Relaxed structures: MgCd3Te4

Films of MgCd3Te4 with (010) faces were cut to different thicknesses. Each has the bulk's composition, and bare surfaces. Indices refer to the conventional cell of the ordered crystal (Cm). On the hexagonal axes of the simpler crystal in which Mg and Cd aren't told apart, (010) is of the type {11-20}. The in-plane lattice was held at the bulk's, and all atoms relaxed.

MgCd3Te4 (Cm), relaxed in HSE06:
{"group": "Cm", "cell": {"a": 17.106, "b": 4.628, "c": 7.995, "beta": 117.86}, "sites": [["Cd", "2a", 0.2499, 0, 0.5822], ["Cd", "2a", 0.2511, 0.5, 0.0853], ["Cd", "2a", 0.4997, 0.5, 0.6661], ["Mg", "2a", 0.4993, 0, 0.1665], ["Te", "2a", 0.1852, 0.5, 0.3518], ["Te", "2a", 0.1877, 0, 0.8549], ["Te", "2a", 0.4378, 0, 0.7742], ["Te", "2a", 0.4393, 0.5, 0.2689]]}

The (010) surface of MgCd3Te4 (Cm), 4.6 Å film, relaxed in HSE06:
16
Lattice="15.124 0.0012 0 -0.001 7.9942 0 0 0 15.2901" pbc="T T F"
Te 4.867 1.329 6.217
Te 12.446 1.317 6.288
Te 1.071 6.698 6.27
Te 8.635 6.657 6.286
Cd 3.652 7.041 7.242
Mg 14.979 0.942 7.27
Cd 7.424 0.964 7.252
Cd 11.199 7.034 7.283
Cd 3.638 3.036 8.007
Cd 11.214 3.045 8.048
Mg 7.416 4.938 8.02
Cd 14.985 4.962 8.038
Te 1.073 2.659 9.004
Te 8.634 2.701 9.02
Te 4.883 5.314 9.002
Te 12.429 5.326 9.073

The (010) surface of MgCd3Te4 (Cm), 4.6 Å film, relaxed in PBEsol:
16
Lattice="14.985 0.0007 0 -0.0013 7.9131 0 0 0 15.2901" pbc="T T F"
Te 4.823 1.305 6.233
Te 12.324 1.294 6.265
Te 1.075 6.631 6.254
Te 8.555 6.614 6.256
Mg 14.839 0.935 7.299
Cd 7.358 0.963 7.278
Cd 3.618 6.958 7.271
Cd 11.09 6.955 7.284
Cd 3.598 2.998 8.006
Cd 11.111 3.002 8.019
Mg 7.346 4.891 7.991
Cd 14.85 4.92 8.012
Te 1.063 2.657 9.035
Te 8.568 2.675 9.036
Te 4.831 5.25 9.025
Te 12.315 5.262 9.057

The (010) surface of MgCd3Te4 (Cm), 4.6 Å film, relaxed in r2SCAN:
16
Lattice="15.1212 0.0008 0 -0.0012 7.9866 0 0 0 15.2901" pbc="T T F"
Te 4.868 1.334 6.213
Te 12.444 1.321 6.277
Te 8.631 6.645 6.283
Te 1.077 6.684 6.262
Mg 14.974 0.933 7.268
Cd 7.421 0.958 7.259
Cd 3.652 7.041 7.252
Cd 11.194 7.034 7.286
Cd 3.634 3.04 8.004
Cd 11.213 3.048 8.038
Mg 7.413 4.926 8.022
Cd 14.981 4.952 8.031
Te 1.071 2.651 9.007
Te 8.638 2.691 9.028
Te 4.882 5.314 9.013
Te 12.428 5.327 9.077

The (010) surface of MgCd3Te4 (Cm), 6.9 Å film, relaxed in HSE06:
24
Lattice="15.124 0.0012 0 -0.001 7.9942 0 0 0 17.5802" pbc="T T F"
Te 4.761 1.531 6.301
Te 12.355 1.473 6.301
Te 0.975 6.507 6.309
Te 8.525 6.487 6.344
Mg 14.949 0.909 6.933
Cd 3.59 7.11 6.946
Cd 11.151 7.073 6.949
Cd 7.373 0.918 6.961
Te 1.021 2.598 8.79
Cd 3.948 2.615 8.79
Cd 11.553 2.561 8.79
Te 8.631 2.668 8.79
Te 12.405 5.334 8.79
Cd 0.185 5.4 8.79
Te 4.856 5.377 8.79
Mg 7.735 5.378 8.79
Cd 7.373 0.918 10.62
Mg 14.949 0.909 10.648
Cd 3.59 7.11 10.634
Cd 11.151 7.073 10.632
Te 8.525 6.487 11.237
Te 4.761 1.531 11.279
Te 12.355 1.473 11.279
Te 0.975 6.507 11.272

The (010) surface of MgCd3Te4 (Cm), 6.9 Å film, relaxed in PBEsol:
24
Lattice="14.985 0.0007 0 -0.0013 7.9131 0 0 0 17.5802" pbc="T T F"
Te 4.719 1.521 6.32
Te 12.223 1.472 6.304
Te 0.976 6.413 6.315
Te 8.452 6.425 6.338
Cd 7.3 0.896 7.017
Mg 14.806 0.885 6.962
Cd 11.042 7.016 7.008
Cd 3.55 7.052 7.004
Cd 11.453 2.507 8.79
Te 1.02 2.598 8.79
Cd 3.904 2.569 8.79
Te 8.57 2.65 8.79
Te 4.811 5.3 8.79
Mg 7.675 5.35 8.79
Te 12.302 5.26 8.79
Cd 0.189 5.371 8.79
Cd 7.3 0.896 10.563
Mg 14.806 0.885 10.618
Cd 11.042 7.016 10.572
Cd 3.55 7.052 10.576
Te 8.452 6.425 11.242
Te 4.719 1.521 11.26
Te 12.223 1.472 11.276
Te 0.976 6.413 11.266

The (010) surface of MgCd3Te4 (Cm), 6.9 Å film, relaxed in r2SCAN:
24
Lattice="15.1212 0.0008 0 -0.0012 7.9866 0 0 0 17.5802" pbc="T T F"
Te 4.762 1.534 6.297
Te 12.35 1.476 6.292
Te 0.979 6.497 6.303
Te 8.524 6.479 6.344
Mg 14.943 0.904 6.931
Cd 7.365 0.907 6.986
Cd 3.584 7.115 6.971
Cd 11.142 7.079 6.977
Cd 11.561 2.546 8.79
Te 1.02 2.593 8.79
Cd 3.945 2.599 8.79
Te 8.639 2.669 8.79
Te 12.412 5.322 8.79
Cd 0.196 5.402 8.79
Te 4.856 5.363 8.79
Mg 7.731 5.371 8.79
Cd 7.365 0.907 10.594
Mg 14.943 0.904 10.649
Cd 3.584 7.115 10.609
Cd 11.142 7.079 10.603
Te 8.524 6.479 11.236
Te 4.762 1.534 11.284
Te 12.35 1.476 11.288
Te 0.979 6.497 11.278

The (010) surface of MgCd3Te4 (Cm), 9.2 Å film, relaxed in HSE06:
32
Lattice="15.124 0.0012 0 -0.001 7.9942 0 0 0 19.8703" pbc="T T F"
Te 4.748 1.463 6.233
Te 12.351 1.436 6.267
Te 8.521 6.538 6.282
Te 0.958 6.564 6.277
Cd 7.327 0.908 7.051
Mg 14.888 0.881 7.102
Cd 3.55 7.106 7.051
Cd 11.107 7.097 7.058
Cd 3.887 2.646 8.624
Cd 11.468 2.625 8.644
Mg 7.688 5.355 8.637
Cd 0.118 5.35 8.655
Te 8.59 2.68 8.825
Te 4.844 5.346 8.817
Te 1.008 2.625 8.858
Te 12.37 5.343 8.852
Te 4.808 1.345 11.018
Te 8.569 6.622 11.013
Te 1.028 6.676 11.046
Te 12.406 1.35 11.053
Mg 0.126 1.357 11.233
Cd 7.68 1.354 11.216
Cd 3.906 6.622 11.226
Cd 11.448 6.644 11.247
Cd 3.546 3.099 12.812
Cd 11.112 3.109 12.82
Mg 7.325 4.878 12.768
Cd 14.889 4.906 12.819
Te 0.959 2.541 13.588
Te 8.52 2.567 13.593
Te 4.788 5.433 13.603
Te 12.309 5.461 13.638

The (010) surface of MgCd3Te4 (Cm), 9.2 Å film, relaxed in PBEsol:
32
Lattice="14.985 0.0007 0 -0.0013 7.9131 0 0 0 19.8703" pbc="T T F"
Te 4.705 1.45 6.271
Te 12.222 1.432 6.287
Te 0.955 6.477 6.296
Te 8.45 6.486 6.268
Cd 7.256 0.887 7.113
Cd 3.504 7.048 7.121
Cd 10.996 7.04 7.117
Mg 14.73 0.842 7.186
Cd 3.856 2.607 8.649
Mg 7.631 5.324 8.627
Cd 11.362 2.58 8.662
Cd 0.116 5.307 8.666
Te 8.519 2.657 8.846
Te 4.802 5.28 8.835
Te 1.014 2.621 8.882
Te 12.259 5.275 8.859
Te 4.767 1.318 11.011
Te 12.295 1.324 11.035
Te 1.026 6.613 11.025
Te 8.506 6.578 10.988
Mg 0.14 1.367 11.243
Cd 7.609 1.351 11.204
Cd 3.869 6.536 11.209
Cd 11.347 6.563 11.221
Cd 10.997 3.091 12.75
Mg 7.237 4.798 12.685
Cd 3.504 3.083 12.753
Cd 14.748 4.844 12.758
Te 0.958 2.529 13.602
Te 8.448 2.521 13.574
Te 4.729 5.388 13.584
Te 12.197 5.407 13.599

The (010) surface of MgCd3Te4 (Cm), 9.2 Å film, relaxed in r2SCAN:
32
Lattice="15.1212 0.0008 0 -0.0012 7.9866 0 0 0 19.8703" pbc="T T F"
Te 4.746 1.466 6.228
Te 12.345 1.44 6.258
Te 8.521 6.531 6.282
Te 0.96 6.554 6.276
Cd 7.316 0.895 7.073
Mg 14.879 0.875 7.106
Cd 3.54 7.115 7.079
Cd 11.097 7.107 7.087
Cd 3.887 2.634 8.627
Cd 11.472 2.614 8.645
Mg 7.687 5.35 8.639
Cd 0.126 5.349 8.66
Te 8.595 2.679 8.822
Te 4.845 5.336 8.818
Te 1.009 2.621 8.856
Te 12.375 5.333 8.853
Te 4.815 1.339 11.017
Te 8.569 6.615 11.014
Te 1.034 6.672 11.048
Te 12.406 1.343 11.053
Mg 0.127 1.357 11.231
Cd 7.688 1.356 11.21
Cd 3.91 6.607 11.225
Cd 11.447 6.628 11.244
Cd 3.537 3.113 12.783
Cd 11.102 3.122 12.791
Mg 7.317 4.868 12.764
Cd 14.876 4.889 12.798
Te 0.961 2.537 13.588
Te 8.521 2.561 13.595
Te 4.784 5.433 13.612
Te 12.306 5.46 13.642

The (010) surface of MgCd3Te4 (Cm), 11.5 Å film, relaxed in HSE06:
40
Lattice="15.124 0.0012 0 -0.001 7.9942 0 0 0 22.1604" pbc="T T F"
Te 12.316 1.449 6.268
Te 4.718 1.492 6.259
Te 0.93 6.543 6.281
Te 8.481 6.513 6.319
Cd 7.302 0.903 7.02
Mg 14.867 0.88 7.038
Cd 3.523 7.118 7.007
Cd 11.082 7.095 7.005
Cd 3.874 2.644 8.683
Cd 11.457 2.603 8.683
Cd 0.108 5.362 8.693
Mg 7.669 5.363 8.71
Te 0.996 2.633 8.773
Te 8.584 2.693 8.762
Te 4.83 5.346 8.753
Te 12.362 5.319 8.762
Mg 0.099 1.342 11.08
Cd 7.656 1.345 11.08
Te 12.395 1.336 11.08
Te 4.794 1.371 11.08
Te 8.553 6.625 11.08
Cd 11.417 6.645 11.08
Te 1.011 6.668 11.08
Cd 3.873 6.66 11.08
Te 0.996 2.633 13.387
Te 8.584 2.693 13.399
Te 4.83 5.346 13.407
Te 12.362 5.319 13.399
Cd 3.874 2.644 13.477
Cd 11.457 2.603 13.477
Cd 0.108 5.362 13.467
Mg 7.669 5.363 13.451
Cd 7.302 0.903 15.14
Mg 14.867 0.88 15.123
Cd 3.523 7.118 15.153
Cd 11.082 7.095 15.155
Te 8.481 6.513 15.841
Te 12.316 1.449 15.892
Te 4.718 1.492 15.901
Te 0.93 6.543 15.879

The (010) surface of MgCd3Te4 (Cm), 11.5 Å film, relaxed in PBEsol:
40
Lattice="14.985 0.0007 0 -0.0013 7.9131 0 0 0 22.1604" pbc="T T F"
Te 12.179 1.444 6.3
Te 4.678 1.482 6.306
Te 8.407 6.446 6.329
Te 0.926 6.452 6.31
Mg 14.707 0.843 7.113
Cd 7.229 0.874 7.093
Cd 10.968 7.036 7.085
Cd 3.475 7.064 7.086
Cd 3.843 2.608 8.714
Cd 11.349 2.558 8.713
Cd 0.106 5.324 8.718
Mg 7.606 5.326 8.725
Te 1.002 2.632 8.783
Te 8.513 2.665 8.789
Te 4.781 5.284 8.781
Te 12.253 5.251 8.789
Mg 0.12 1.349 11.08
Cd 7.586 1.336 11.08
Te 12.287 1.32 11.08
Te 4.755 1.352 11.08
Te 1.008 6.599 11.08
Cd 3.839 6.589 11.08
Te 8.492 6.574 11.08
Cd 11.323 6.577 11.08
Te 1.002 2.632 13.377
Cd 3.843 2.608 13.447
Cd 11.349 2.558 13.448
Te 8.513 2.665 13.372
Cd 0.106 5.324 13.442
Te 4.781 5.284 13.38
Mg 7.606 5.326 13.435
Te 12.253 5.251 13.371
Mg 14.707 0.843 15.047
Cd 7.229 0.874 15.067
Cd 10.968 7.036 15.075
Cd 3.475 7.064 15.074
Te 8.407 6.446 15.832
Te 0.926 6.452 15.85
Te 12.179 1.444 15.861
Te 4.678 1.482 15.855

The (010) surface of MgCd3Te4 (Cm), 11.5 Å film, relaxed in r2SCAN:
40
Lattice="15.1212 0.0008 0 -0.0012 7.9866 0 0 0 22.1604" pbc="T T F"
Te 4.718 1.497 6.257
Te 12.308 1.453 6.262
Te 0.933 6.534 6.278
Te 8.479 6.505 6.321
Cd 7.29 0.889 7.047
Mg 14.856 0.874 7.041
Cd 3.513 7.128 7.036
Cd 11.069 7.105 7.036
Cd 3.874 2.635 8.686
Cd 11.457 2.593 8.685
Cd 0.114 5.361 8.694
Mg 7.667 5.358 8.713
Te 0.997 2.631 8.769
Te 8.587 2.691 8.765
Te 4.83 5.338 8.756
Te 12.366 5.309 8.763
Mg 0.102 1.346 11.08
Cd 7.661 1.341 11.08
Te 12.396 1.331 11.08
Te 4.799 1.367 11.08
Te 8.556 6.616 11.08
Cd 11.418 6.633 11.08
Te 1.014 6.664 11.08
Cd 3.873 6.651 11.08
Te 0.997 2.631 13.392
Te 8.587 2.691 13.396
Te 4.83 5.338 13.405
Te 12.366 5.309 13.398
Mg 7.667 5.358 13.448
Cd 3.874 2.635 13.475
Cd 11.457 2.593 13.476
Cd 0.114 5.361 13.466
Cd 7.29 0.889 15.114
Mg 14.856 0.874 15.12
Cd 3.513 7.128 15.124
Cd 11.069 7.105 15.124
Te 8.479 6.505 15.84
Te 4.718 1.497 15.904
Te 12.308 1.453 15.899
Te 0.933 6.534 15.883
